Sc2CoAgAl4 (Amm2)

Sc2CoAgAl4 was derived from Sc2IrCuAl4 (Amm2) by replacing Cu by Ag, then replacing Ir by Co.

VASP relaxed the cell in r2SCAN, with PBE PAW potentials (Al, Sc_sv, Co, Ag), a 450 eV cutoff, Gaussian smearing of 0.1 eV. A copy was also relaxed with the machine-learned potential SevenNet-0.

Computing times, on virtual CPUs of a shared Intel Xeon server
Method | k-points | One run
r2SCAN (VASP) | 6×11×11 | not given
r2SCAN (GPAW) | 6×11×11 | 8.9 min on 8 CPUs
SevenNet-0 | n/a | under 1 s on 1 CPU
One run is the wall time to compute the 8-atom cell from scratch, at fixed geometry with those k-points, plus any analysis of its bands, orbitals and charges, which differs between methods.

The properties listed below are for a state with no moment on Co. The density of states is a broadened average over interpolated bands, and can be 20% or more from the value at the Fermi level itself.

The crystal is orthorhombic (Amm2). Its primitive cell in extended XYZ format, in Å:
8
Lattice="0 -6.7841 0 -4.8435 0 2.0546 -4.8429 0 -2.056" pbc="T T T"
Al -6.936 -1.268 -0.001
Al -6.936 -5.516 -0.001
Al -4.168 -1.936 -0.001
Al -4.168 -4.848 -0.001
Sc -0.087 0 0
Sc -1.429 -3.392 0
Ag -8.371 -3.392 -0.001
Co -2.709 0 0

At 0 K, SevenNet-0 finds no imaginary vibration in a supercell of 64 atoms.

Property | Method and value
Formation energy (eV/atom) | r2SCAN gives −0.446, SevenNet-0 gives −0.476
Volume per atom (Å³) | r2SCAN gives 16.88, SevenNet-0 gives 17.15
Bulk modulus (GPa) | SevenNet-0 gives 98
Density of states at E_F (states/eV per atom) | r2SCAN gives 0.43

It has no band gap in r2SCAN, and the states at the Fermi level are mainly Sc d and Co d. RPA@r2SCAN in the program VASP has no result, as it didn't converge within the allowed steps.